Relaxed structures: Sn3Si4C3

In Sn3Si4C3, every Sn atom was replaced by Ge or Pb. Each began in the structure of Sn3Si4C3, and the atoms and the lattice relaxed within its symmetry.

Sn3Si4C3 (R3m), relaxed in PBEsol (VASP):
{"group": "R3m", "cell": {"a": 3.617, "c": 46.662}, "sites": [["C", "3a", 0, 0, 0.5129], ["C", "3a", 0, 0, 0.5465], ["C", "3a", 0, 0, 0.7009], ["Si", "3a", 0, 0, 0.2955], ["Si", "3a", 0, 0, 0.7407], ["Si", "3a", 0, 0, 0.8927], ["Si", "3a", 0, 0, 0.943], ["Sn", "3a", 0, 0, 0.1034], ["Sn", "3a", 0, 0, 0.1635], ["Sn", "3a", 0, 0, 0.351]]}

Ge3Si4C3 (R3m), relaxed in PBEsol (VASP):
{"group": "R3m", "cell": {"a": 3.383, "c": 44.53}, "sites": [["C", "3a", 0, 0, 0.297], ["C", "3a", 0, 0, 0.4573], ["C", "3a", 0, 0, 0.4928], ["Ge", "3a", 0, 0, 0.6449], ["Ge", "3a", 0, 0, 0.8414], ["Ge", "3a", 0, 0, 0.8957], ["Si", "3a", 0, 0, 0.0573], ["Si", "3a", 0, 0, 0.1098], ["Si", "3a", 0, 0, 0.2548], ["Si", "3a", 0, 0, 0.6989]]}

Pb3Si4C3 (R3m), unstable to distortion according to a learned potential, relaxed in PBEsol (VASP):
{"group": "R3m", "cell": {"a": 3.512, "c": 53.896}, "sites": [["C", "3a", 0, 0, 0.5257], ["C", "3a", 0, 0, 0.5523], ["C", "3a", 0, 0, 0.6952], ["Pb", "3a", 0, 0, 0.1027], ["Pb", "3a", 0, 0, 0.1682], ["Pb", "3a", 0, 0, 0.3436], ["Si", "3a", 0, 0, 0.2934], ["Si", "3a", 0, 0, 0.7286], ["Si", "3a", 0, 0, 0.8985], ["Si", "3a", 0, 0, 0.942]]}

Ge3Si4C3 (R3m), held on the lattice of Sn3Si4C3, relaxed in r2SCAN (VASP):
{"group": "R3m", "cell": {"a": 3.661, "c": 46.38}, "sites": [["C", "3a", 0, 0, 0.2964], ["C", "3a", 0, 0, 0.4577], ["C", "3a", 0, 0, 0.4918], ["Ge", "3a", 0, 0, 0.645], ["Ge", "3a", 0, 0, 0.8412], ["Ge", "3a", 0, 0, 0.8983], ["Si", "3a", 0, 0, 0.0551], ["Si", "3a", 0, 0, 0.1092], ["Si", "3a", 0, 0, 0.2543], ["Si", "3a", 0, 0, 0.7012]]}

Ge3Si4C3 (R3m), held on the lattice of Sn3Si4C3, relaxed in PBEsol (VASP):
{"group": "R3m", "cell": {"a": 3.618, "c": 46.661}, "sites": [["C", "3a", 0, 0, 0.5086], ["C", "3a", 0, 0, 0.5423], ["C", "3a", 0, 0, 0.7034], ["Ge", "3a", 0, 0, 0.1024], ["Ge", "3a", 0, 0, 0.1595], ["Ge", "3a", 0, 0, 0.3549], ["Si", "3a", 0, 0, 0.299], ["Si", "3a", 0, 0, 0.745], ["Si", "3a", 0, 0, 0.8906], ["Si", "3a", 0, 0, 0.9443]]}
